Relaxed structures: PtSeTe

Biaxial strain was applied to a sheet of PtSeTe in its plane. Positive strain is tensile. Only the atoms relaxed in the strained cells.

A sheet of PtSeTe, relaxed in PBE+D3(BJ) (VASP):
9
Lattice="-3.9074 0 0 1.9537 -3.3839 0 0 0 25.6318" pbc="T T F"
Se 0 0 6.438
Pt -1.954 -1.128 7.717
Te 0 -2.256 9.081
Se 0 0 11.374
Pt -1.954 -1.128 12.639
Te 0 -2.256 14.025
Te 0 0 16.547
Pt -1.954 -1.128 17.909
Se 0 -2.256 19.198

A sheet of PtSeTe, -0.5% biaxial strain in its plane, relaxed in PBE+D3(BJ) (VASP):
9
Lattice="-3.8878 0 0 1.9439 -3.3669 0 0 0 25.6318" pbc="T T F"
Se 0 0 6.39
Pt -1.944 -1.122 7.68
Te 0 -2.245 9.056
Se 0 0 11.359
Pt -1.944 -1.122 12.633
Te 0 -2.245 14.032
Te 0 0 16.577
Pt -1.944 -1.122 17.951
Se 0 -2.245 19.25

A sheet of PtSeTe, +0.5% biaxial strain in its plane, relaxed in PBE+D3(BJ) (VASP):
9
Lattice="-3.9268 0 0 1.9634 -3.4007 0 0 0 25.6318" pbc="T T F"
Se 0 0 6.482
Pt -1.963 -1.134 7.751
Te 0 -2.267 9.104
Se 0 0 11.388
Pt -1.963 -1.134 12.644
Te 0 -2.267 14.018
Te 0 0 16.52
Pt -1.963 -1.134 17.872
Se 0 -2.267 19.15

A sheet of PtSeTe, +1% biaxial strain in its plane, relaxed in PBE+D3(BJ) (VASP):
9
Lattice="-3.9464 0 0 1.9732 -3.4177 0 0 0 25.6318" pbc="T T F"
Se 0 0 6.526
Pt -1.973 -1.139 7.784
Te 0 -2.278 9.126
Se 0 0 11.398
Pt -1.973 -1.139 12.648
Te 0 -2.278 14.012
Te 0 0 16.496
Pt -1.973 -1.139 17.836
Se 0 -2.278 19.104
